Relaxed structures: LaLuY2O6

A uniaxial stress strained LaLuY2O6 along [010]. Positive strain is tensile. Indices refer to the conventional cell of the ordered crystal (Pm). The atoms and the rest of the lattice relaxed, so that the only stress is the imposed one.

LaLuY2O6 (Pm), relaxed in r2SCAN (VASP):
{"group": "Pm", "cell": {"a": 5.87, "b": 3.672, "c": 6.528, "beta": 90.96}, "sites": [["La", "1a", 0.2306, 0, 0.6555], ["Lu", "1a", 0.7458, 0, 0.33], ["O", "1a", 0.3666, 0, 0.3267], ["O", "1a", 0.6762, 0, 0.6641], ["O", "1a", 0.9886, 0, 0.021], ["O", "1b", 0.0081, 0.5, 0.4669], ["O", "1b", 0.3559, 0.5, 0.8439], ["O", "1b", 0.6445, 0.5, 0.1714], ["Y", "1b", 0.2442, 0.5, 0.1693], ["Y", "1b", 0.7394, 0.5, 0.8513]]}

LaLuY2O6 (Pm), -1% uniaxial strain along [010], relaxed in r2SCAN (VASP):
{"group": "Pm", "cell": {"a": 5.878, "b": 3.635, "c": 6.584, "beta": 91.55}, "sites": [["La", "1a", 0.2315, 0, 0.6522], ["Lu", "1a", 0.7461, 0, 0.3327], ["O", "1a", 0.3672, 0, 0.3285], ["O", "1a", 0.6779, 0, 0.6644], ["O", "1a", 0.988, 0, 0.0216], ["O", "1b", 0.0082, 0.5, 0.4621], ["O", "1b", 0.355, 0.5, 0.8445], ["O", "1b", 0.6429, 0.5, 0.1709], ["Y", "1b", 0.2437, 0.5, 0.1674], ["Y", "1b", 0.7394, 0.5, 0.8557]]}

LaLuY2O6 (Pm), -1% uniaxial strain along [010], relaxed in PBEsol (VASP):
{"group": "Pm", "cell": {"a": 5.817, "b": 3.627, "c": 6.521, "beta": 91.26}, "sites": [["La", "1a", 0.231, 0, 0.6541], ["Lu", "1a", 0.746, 0, 0.3318], ["O", "1a", 0.3664, 0, 0.3274], ["O", "1a", 0.6753, 0, 0.6639], ["O", "1a", 0.9887, 0, 0.0197], ["O", "1b", 0.0088, 0.5, 0.4659], ["O", "1b", 0.3562, 0.5, 0.8447], ["O", "1b", 0.644, 0.5, 0.1713], ["Y", "1b", 0.2435, 0.5, 0.168], ["Y", "1b", 0.74, 0.5, 0.8533]]}

LaLuY2O6 (Pm), -2% uniaxial strain along [010], relaxed in r2SCAN (VASP):
{"group": "Pm", "cell": {"a": 5.888, "b": 3.598, "c": 6.641, "beta": 92.11}, "sites": [["La", "1a", 0.2327, 0, 0.649], ["Lu", "1a", 0.7461, 0, 0.3355], ["O", "1a", 0.3678, 0, 0.3301], ["O", "1a", 0.6792, 0, 0.6646], ["O", "1a", 0.9875, 0, 0.022], ["O", "1b", 0.0083, 0.5, 0.4578], ["O", "1b", 0.3543, 0.5, 0.8452], ["O", "1b", 0.6415, 0.5, 0.1706], ["Y", "1b", 0.2433, 0.5, 0.1654], ["Y", "1b", 0.7393, 0.5, 0.8598]]}

LaLuY2O6 (Pm), -2% uniaxial strain along [010], relaxed in PBEsol (VASP):
{"group": "Pm", "cell": {"a": 5.827, "b": 3.59, "c": 6.576, "beta": 91.82}, "sites": [["La", "1a", 0.2322, 0, 0.651], ["Lu", "1a", 0.7461, 0, 0.3344], ["O", "1a", 0.367, 0, 0.3291], ["O", "1a", 0.6766, 0, 0.664], ["O", "1a", 0.9882, 0, 0.0202], ["O", "1b", 0.0089, 0.5, 0.4615], ["O", "1b", 0.3555, 0.5, 0.8454], ["O", "1b", 0.6426, 0.5, 0.1709], ["Y", "1b", 0.2431, 0.5, 0.1661], ["Y", "1b", 0.74, 0.5, 0.8574]]}

LaLuY2O6 (Pm), -3% uniaxial strain along [010], relaxed in r2SCAN (VASP):
{"group": "Pm", "cell": {"a": 5.9, "b": 3.562, "c": 6.692, "beta": 92.58}, "sites": [["La", "1a", 0.2339, 0, 0.6465], ["Lu", "1a", 0.746, 0, 0.3375], ["O", "1a", 0.3684, 0, 0.3317], ["O", "1a", 0.6805, 0, 0.6647], ["O", "1a", 0.9872, 0, 0.0225], ["O", "1b", 0.0081, 0.5, 0.4543], ["O", "1b", 0.3537, 0.5, 0.846], ["O", "1b", 0.64, 0.5, 0.17], ["Y", "1b", 0.2429, 0.5, 0.1638], ["Y", "1b", 0.7392, 0.5, 0.863]]}

LaLuY2O6 (Pm), -3% uniaxial strain along [010], relaxed in PBEsol (VASP):
{"group": "Pm", "cell": {"a": 5.84, "b": 3.554, "c": 6.629, "beta": 92.33}, "sites": [["La", "1a", 0.2336, 0, 0.6482], ["Lu", "1a", 0.7459, 0, 0.3369], ["O", "1a", 0.3676, 0, 0.3306], ["O", "1a", 0.6775, 0, 0.6642], ["O", "1a", 0.9878, 0, 0.0204], ["O", "1b", 0.0089, 0.5, 0.4577], ["O", "1b", 0.355, 0.5, 0.8462], ["O", "1b", 0.6412, 0.5, 0.1704], ["Y", "1b", 0.2427, 0.5, 0.1643], ["Y", "1b", 0.7399, 0.5, 0.861]]}

LaLuY2O6 (Pm), -3% uniaxial strain along [010], other dimensions held, relaxed in r2SCAN (VASP):
{"group": "Pm", "cell": {"a": 5.87, "b": 3.562, "c": 6.529, "beta": 90.98}, "sites": [["La", "1a", 0.2309, 0, 0.6539], ["Lu", "1a", 0.7471, 0, 0.3342], ["O", "1a", 0.3671, 0, 0.3301], ["O", "1a", 0.6748, 0, 0.6636], ["O", "1a", 0.9909, 0, 0.0186], ["O", "1b", 0.0036, 0.5, 0.463], ["O", "1b", 0.3579, 0.5, 0.846], ["O", "1b", 0.6429, 0.5, 0.1696], ["Y", "1b", 0.243, 0.5, 0.1665], ["Y", "1b", 0.7418, 0.5, 0.8544]]}

LaLuY2O6 (Pm), -3% uniaxial strain along [010], other dimensions held, relaxed in PBEsol (VASP):
{"group": "Pm", "cell": {"a": 5.809, "b": 3.554, "c": 6.466, "beta": 90.69}, "sites": [["La", "1a", 0.2305, 0, 0.6556], ["Lu", "1a", 0.747, 0, 0.333], ["O", "1a", 0.3664, 0, 0.329], ["O", "1a", 0.6724, 0, 0.6631], ["O", "1a", 0.9915, 0, 0.0174], ["O", "1b", 0.0041, 0.5, 0.4667], ["O", "1b", 0.3591, 0.5, 0.846], ["O", "1b", 0.6438, 0.5, 0.1699], ["Y", "1b", 0.2427, 0.5, 0.1672], ["Y", "1b", 0.7425, 0.5, 0.852]]}
